Relaxed structures: W4S3Se5

In W4S3Se5, every W atom was replaced by Nb or Re. Each began in the structure of W4S3Se5, and the atoms and the lattice relaxed within its symmetry.

W4S3Se5 (P3m1), relaxed in rev-vdW-DF2 (VASP):
{"group": "P3m1", "cell": {"a": 3.247, "c": 25.653}, "sites": [["S", "1b", "1/3", "2/3", 0.3115], ["S", "1b", "1/3", "2/3", 0.9371], ["S", "1c", "2/3", "1/3", 0.6893], ["Se", "1b", "1/3", "2/3", 0.4382], ["Se", "1b", "1/3", "2/3", 0.8103], ["Se", "1c", "2/3", "1/3", 0.0578], ["Se", "1c", "2/3", "1/3", 0.1908], ["Se", "1c", "2/3", "1/3", 0.5626], ["W", "1b", "1/3", "2/3", 0.1243], ["W", "1b", "1/3", "2/3", 0.6294], ["W", "1c", "2/3", "1/3", 0.3714], ["W", "1c", "2/3", "1/3", 0.8772]]}

W4S3Se5 (P3m1), relaxed in r2SCAN+rVV10+SOC (our DFT code):
{"group": "P3m1", "cell": {"a": 3.249, "c": 25.805}, "sites": [["S", "1b", "1/3", "2/3", 0.3124], ["S", "1b", "1/3", "2/3", 0.9362], ["S", "1c", "2/3", "1/3", 0.6883], ["Se", "1b", "1/3", "2/3", 0.4372], ["Se", "1b", "1/3", "2/3", 0.8115], ["Se", "1c", "2/3", "1/3", 0.0591], ["Se", "1c", "2/3", "1/3", 0.1896], ["Se", "1c", "2/3", "1/3", 0.5636], ["W", "1b", "1/3", "2/3", 0.1243], ["W", "1b", "1/3", "2/3", 0.6292], ["W", "1c", "2/3", "1/3", 0.3715], ["W", "1c", "2/3", "1/3", 0.8771]]}

W4S3Se5 (P3m1), relaxed in SCAN+rVV10 (VASP):
{"group": "P3m1", "cell": {"a": 3.238, "c": 25.874}, "sites": [["S", "1b", "1/3", "2/3", 0.3124], ["S", "1b", "1/3", "2/3", 0.936], ["S", "1c", "2/3", "1/3", 0.6878], ["Se", "1b", "1/3", "2/3", 0.4365], ["Se", "1b", "1/3", "2/3", 0.8118], ["Se", "1c", "2/3", "1/3", 0.0598], ["Se", "1c", "2/3", "1/3", 0.1898], ["Se", "1c", "2/3", "1/3", 0.5636], ["W", "1b", "1/3", "2/3", 0.1248], ["W", "1b", "1/3", "2/3", 0.629], ["W", "1c", "2/3", "1/3", 0.3712], ["W", "1c", "2/3", "1/3", 0.8772]]}

W4S3Se5 (P3m1), relaxed in HSE06+D3(BJ) (our DFT code):
{"group": "P3m1", "cell": {"a": 3.191, "c": 24.623}, "sites": [["S", "1b", "1/3", "2/3", 0.3098], ["S", "1b", "1/3", "2/3", 0.9391], ["S", "1c", "2/3", "1/3", 0.691], ["Se", "1b", "1/3", "2/3", 0.4406], ["Se", "1b", "1/3", "2/3", 0.8083], ["Se", "1c", "2/3", "1/3", 0.0559], ["Se", "1c", "2/3", "1/3", 0.1928], ["Se", "1c", "2/3", "1/3", 0.5602], ["W", "1b", "1/3", "2/3", 0.1244], ["W", "1b", "1/3", "2/3", 0.629], ["W", "1c", "2/3", "1/3", 0.3718], ["W", "1c", "2/3", "1/3", 0.8771]]}

W4S3Se5 (P3m1), relaxed in LDA (SIESTA):
{"group": "P3m1", "cell": {"a": 3.218, "c": 24.884}, "sites": [["S", "1b", "1/3", "2/3", 0.31], ["S", "1b", "1/3", "2/3", 0.9386], ["S", "1c", "2/3", "1/3", 0.691], ["Se", "1b", "1/3", "2/3", 0.4404], ["Se", "1b", "1/3", "2/3", 0.8081], ["Se", "1c", "2/3", "1/3", 0.0556], ["Se", "1c", "2/3", "1/3", 0.1931], ["Se", "1c", "2/3", "1/3", 0.5605], ["W", "1b", "1/3", "2/3", 0.1244], ["W", "1b", "1/3", "2/3", 0.6297], ["W", "1c", "2/3", "1/3", 0.3712], ["W", "1c", "2/3", "1/3", 0.8774]]}

Nb4S3Se5 (P3m1), relaxed in r2SCAN+D3(BJ) (our DFT code):
{"group": "P3m1", "cell": {"a": 3.413, "c": 25.326}, "sites": [["Nb", "1b", "1/3", "2/3", 0.1241], ["Nb", "1b", "1/3", "2/3", 0.6306], ["Nb", "1c", "2/3", "1/3", 0.3697], ["Nb", "1c", "2/3", "1/3", 0.8785], ["S", "1b", "1/3", "2/3", 0.3108], ["S", "1b", "1/3", "2/3", 0.9374], ["S", "1c", "2/3", "1/3", 0.6894], ["Se", "1b", "1/3", "2/3", 0.4371], ["Se", "1b", "1/3", "2/3", 0.8112], ["Se", "1c", "2/3", "1/3", 0.0578], ["Se", "1c", "2/3", "1/3", 0.1903], ["Se", "1c", "2/3", "1/3", 0.5631]]}

Nb4S3Se5 (P3m1), relaxed in rVV10 (our DFT code):
{"group": "P3m1", "cell": {"a": 3.457, "c": 25.508}, "sites": [["Nb", "1b", "1/3", "2/3", 0.1241], ["Nb", "1b", "1/3", "2/3", 0.6308], ["Nb", "1c", "2/3", "1/3", 0.3695], ["Nb", "1c", "2/3", "1/3", 0.8786], ["S", "1b", "1/3", "2/3", 0.3104], ["S", "1b", "1/3", "2/3", 0.9378], ["S", "1c", "2/3", "1/3", 0.6899], ["Se", "1b", "1/3", "2/3", 0.4379], ["Se", "1b", "1/3", "2/3", 0.8103], ["Se", "1c", "2/3", "1/3", 0.057], ["Se", "1c", "2/3", "1/3", 0.1912], ["Se", "1c", "2/3", "1/3", 0.5624]]}

Nb4S3Se5 (P3m1), relaxed in rev-vdW-DF2 (VASP):
{"group": "P3m1", "cell": {"a": 3.413, "c": 25.315}, "sites": [["Nb", "1b", "1/3", "2/3", 0.1242], ["Nb", "1b", "1/3", "2/3", 0.6305], ["Nb", "1c", "2/3", "1/3", 0.3698], ["Nb", "1c", "2/3", "1/3", 0.8785], ["S", "1b", "1/3", "2/3", 0.31], ["S", "1b", "1/3", "2/3", 0.9383], ["S", "1c", "2/3", "1/3", 0.6902], ["Se", "1b", "1/3", "2/3", 0.4383], ["Se", "1b", "1/3", "2/3", 0.81], ["Se", "1c", "2/3", "1/3", 0.0568], ["Se", "1c", "2/3", "1/3", 0.1916], ["Se", "1c", "2/3", "1/3", 0.5618]]}

Nb4S3Se5 (P3m1), relaxed in SCAN+rVV10 (VASP):
{"group": "P3m1", "cell": {"a": 3.409, "c": 25.532}, "sites": [["Nb", "1b", "1/3", "2/3", 0.1243], ["Nb", "1b", "1/3", "2/3", 0.6316], ["Nb", "1c", "2/3", "1/3", 0.3685], ["Nb", "1c", "2/3", "1/3", 0.8785], ["S", "1b", "1/3", "2/3", 0.31], ["S", "1b", "1/3", "2/3", 0.9369], ["S", "1c", "2/3", "1/3", 0.69], ["Se", "1b", "1/3", "2/3", 0.4354], ["Se", "1b", "1/3", "2/3", 0.8116], ["Se", "1c", "2/3", "1/3", 0.0585], ["Se", "1c", "2/3", "1/3", 0.19], ["Se", "1c", "2/3", "1/3", 0.5646]]}

Nb4S3Se5 (P3m1), relaxed in HSE06+D3(BJ) (our DFT code):
{"group": "P3m1", "cell": {"a": 3.347, "c": 24.401}, "sites": [["Nb", "1b", "1/3", "2/3", 0.1243], ["Nb", "1b", "1/3", "2/3", 0.6303], ["Nb", "1c", "2/3", "1/3", 0.37], ["Nb", "1c", "2/3", "1/3", 0.8782], ["S", "1b", "1/3", "2/3", 0.3086], ["S", "1b", "1/3", "2/3", 0.9396], ["S", "1c", "2/3", "1/3", 0.6917], ["Se", "1b", "1/3", "2/3", 0.4398], ["Se", "1b", "1/3", "2/3", 0.8084], ["Se", "1c", "2/3", "1/3", 0.0555], ["Se", "1c", "2/3", "1/3", 0.193], ["Se", "1c", "2/3", "1/3", 0.5604]]}

Re4S3Se5 (P3m1), unstable to distortion according to a learned potential, relaxed in r2SCAN+D3(BJ) (our DFT code) (doubtful: two programs disagree under rVV10):
{"group": "P3m1", "cell": {"a": 3.306, "c": 24.619}, "sites": [["Re", "1b", "1/3", "2/3", 0.1242], ["Re", "1b", "1/3", "2/3", 0.63], ["Re", "1c", "2/3", "1/3", 0.3712], ["Re", "1c", "2/3", "1/3", 0.8775], ["S", "1b", "1/3", "2/3", 0.3139], ["S", "1b", "1/3", "2/3", 0.935], ["S", "1c", "2/3", "1/3", 0.6873], ["Se", "1b", "1/3", "2/3", 0.4388], ["Se", "1b", "1/3", "2/3", 0.8112], ["Se", "1c", "2/3", "1/3", 0.0585], ["Se", "1c", "2/3", "1/3", 0.1899], ["Se", "1c", "2/3", "1/3", 0.5624]]}

Re4S3Se5 (P3m1), unstable to distortion according to a learned potential, relaxed in rVV10 (our DFT code) (doubtful: two programs disagree under rVV10):
{"group": "P3m1", "cell": {"a": 3.254, "c": 25.785}, "sites": [["Re", "1b", "1/3", "2/3", 0.1245], ["Re", "1b", "1/3", "2/3", 0.6306], ["Re", "1c", "2/3", "1/3", 0.3706], ["Re", "1c", "2/3", "1/3", 0.8783], ["S", "1b", "1/3", "2/3", 0.3129], ["S", "1b", "1/3", "2/3", 0.9361], ["S", "1c", "2/3", "1/3", 0.6885], ["Se", "1b", "1/3", "2/3", 0.441], ["Se", "1b", "1/3", "2/3", 0.8079], ["Se", "1c", "2/3", "1/3", 0.0567], ["Se", "1c", "2/3", "1/3", 0.1925], ["Se", "1c", "2/3", "1/3", 0.5605]]}

Re4S3Se5 (P3m1), unstable to distortion according to a learned potential, relaxed in rev-vdW-DF2 (VASP) (doubtful: it relaxed to a cell whose proportions differ from the given one's by over 8%):
{"group": "P3m1", "cell": {"a": 3.178, "c": 25.796}, "sites": [["Re", "1b", "1/3", "2/3", 0.1246], ["Re", "1b", "1/3", "2/3", 0.6303], ["Re", "1c", "2/3", "1/3", 0.371], ["Re", "1c", "2/3", "1/3", 0.878], ["S", "1b", "1/3", "2/3", 0.3126], ["S", "1b", "1/3", "2/3", 0.9365], ["S", "1c", "2/3", "1/3", 0.6889], ["Se", "1b", "1/3", "2/3", 0.442], ["Se", "1b", "1/3", "2/3", 0.807], ["Se", "1c", "2/3", "1/3", 0.0564], ["Se", "1c", "2/3", "1/3", 0.193], ["Se", "1c", "2/3", "1/3", 0.5596]]}

Re4S3Se5 (P3m1), unstable to distortion according to a learned potential, relaxed in r2SCAN+rVV10+SOC (our DFT code):
{"group": "P3m1", "cell": {"a": 3.306, "c": 24.775}, "sites": [["Re", "1b", "1/3", "2/3", 0.1243], ["Re", "1b", "1/3", "2/3", 0.6301], ["Re", "1c", "2/3", "1/3", 0.371], ["Re", "1c", "2/3", "1/3", 0.8777], ["S", "1b", "1/3", "2/3", 0.3136], ["S", "1b", "1/3", "2/3", 0.9352], ["S", "1c", "2/3", "1/3", 0.6874], ["Se", "1b", "1/3", "2/3", 0.4382], ["Se", "1b", "1/3", "2/3", 0.8113], ["Se", "1c", "2/3", "1/3", 0.0587], ["Se", "1c", "2/3", "1/3", 0.1898], ["Se", "1c", "2/3", "1/3", 0.5629]]}

Re4S3Se5 (P3m1), unstable to distortion according to a learned potential, relaxed in SCAN+rVV10 (VASP):
{"group": "P3m1", "cell": {"a": 3.361, "c": 24.536}, "sites": [["Re", "1b", "1/3", "2/3", 0.1231], ["Re", "1b", "1/3", "2/3", 0.6309], ["Re", "1c", "2/3", "1/3", 0.3715], ["Re", "1c", "2/3", "1/3", 0.8773], ["S", "1b", "1/3", "2/3", 0.3155], ["S", "1b", "1/3", "2/3", 0.9333], ["S", "1c", "2/3", "1/3", 0.6869], ["Se", "1b", "1/3", "2/3", 0.4358], ["Se", "1b", "1/3", "2/3", 0.8131], ["Se", "1c", "2/3", "1/3", 0.0595], ["Se", "1c", "2/3", "1/3", 0.1866], ["Se", "1c", "2/3", "1/3", 0.5666]]}

Re4S3Se5 (P3m1), unstable to distortion according to a learned potential, relaxed in HSE06+D3(BJ) (our DFT code):
{"group": "P3m1", "cell": {"a": 3.124, "c": 24.747}, "sites": [["Re", "1b", "1/3", "2/3", 0.1246], ["Re", "1b", "1/3", "2/3", 0.6304], ["Re", "1c", "2/3", "1/3", 0.371], ["Re", "1c", "2/3", "1/3", 0.8778], ["S", "1b", "1/3", "2/3", 0.311], ["S", "1b", "1/3", "2/3", 0.9379], ["S", "1c", "2/3", "1/3", 0.6906], ["Se", "1b", "1/3", "2/3", 0.4431], ["Se", "1b", "1/3", "2/3", 0.8056], ["Se", "1c", "2/3", "1/3", 0.0549], ["Se", "1c", "2/3", "1/3", 0.1945], ["Se", "1c", "2/3", "1/3", 0.5586]]}

Re4S3Se5 (P3m1), unstable to distortion according to a learned potential, relaxed in LDA (SIESTA):
{"group": "P3m1", "cell": {"a": 3.134, "c": 25.204}, "sites": [["Re", "1b", "1/3", "2/3", 0.1244], ["Re", "1b", "1/3", "2/3", 0.6317], ["Re", "1c", "2/3", "1/3", 0.3693], ["Re", "1c", "2/3", "1/3", 0.8792], ["S", "1b", "1/3", "2/3", 0.3101], ["S", "1b", "1/3", "2/3", 0.9385], ["S", "1c", "2/3", "1/3", 0.6911], ["Se", "1b", "1/3", "2/3", 0.4433], ["Se", "1b", "1/3", "2/3", 0.8052], ["Se", "1c", "2/3", "1/3", 0.0536], ["Se", "1c", "2/3", "1/3", 0.1954], ["Se", "1c", "2/3", "1/3", 0.558]]}

Re4S3Se5 (P3m1), held on the lattice of W4S3Se5, spin-polarized, relaxed in r2SCAN+D3(BJ) (our DFT code):
{"group": "P3m1", "cell": {"a": 3.247, "c": 25.65}, "sites": [["Re", "1b", "1/3", "2/3", 0.1246], ["Re", "1b", "1/3", "2/3", 0.6296], ["Re", "1c", "2/3", "1/3", 0.3719], ["Re", "1c", "2/3", "1/3", 0.877], ["S", "1b", "1/3", "2/3", 0.3153], ["S", "1b", "1/3", "2/3", 0.9337], ["S", "1c", "2/3", "1/3", 0.6863], ["Se", "1b", "1/3", "2/3", 0.438], ["Se", "1b", "1/3", "2/3", 0.8108], ["Se", "1c", "2/3", "1/3", 0.0595], ["Se", "1c", "2/3", "1/3", 0.1897], ["Se", "1c", "2/3", "1/3", 0.5636]]}

Re4S3Se5 (P3m1), held on the lattice of W4S3Se5, spin-polarized, relaxed in rVV10 (our DFT code):
{"group": "P3m1", "cell": {"a": 3.298, "c": 25.849}, "sites": [["Re", "1b", "1/3", "2/3", 0.1244], ["Re", "1b", "1/3", "2/3", 0.6302], ["Re", "1c", "2/3", "1/3", 0.3713], ["Re", "1c", "2/3", "1/3", 0.878], ["S", "1b", "1/3", "2/3", 0.3146], ["S", "1b", "1/3", "2/3", 0.9349], ["S", "1c", "2/3", "1/3", 0.6869], ["Se", "1b", "1/3", "2/3", 0.4401], ["Se", "1b", "1/3", "2/3", 0.8096], ["Se", "1c", "2/3", "1/3", 0.0576], ["Se", "1c", "2/3", "1/3", 0.1909], ["Se", "1c", "2/3", "1/3", 0.5615]]}

Re4S3Se5 (P3m1), held on the lattice of W4S3Se5, spin-polarized, relaxed in rev-vdW-DF2 (VASP):
{"group": "P3m1", "cell": {"a": 3.247, "c": 25.654}, "sites": [["Re", "1b", "1/3", "2/3", 0.1247], ["Re", "1b", "1/3", "2/3", 0.6295], ["Re", "1c", "2/3", "1/3", 0.3722], ["Re", "1c", "2/3", "1/3", 0.8774], ["S", "1b", "1/3", "2/3", 0.315], ["S", "1b", "1/3", "2/3", 0.9348], ["S", "1c", "2/3", "1/3", 0.6869], ["Se", "1b", "1/3", "2/3", 0.4415], ["Se", "1b", "1/3", "2/3", 0.8083], ["Se", "1c", "2/3", "1/3", 0.0575], ["Se", "1c", "2/3", "1/3", 0.1918], ["Se", "1c", "2/3", "1/3", 0.5604]]}
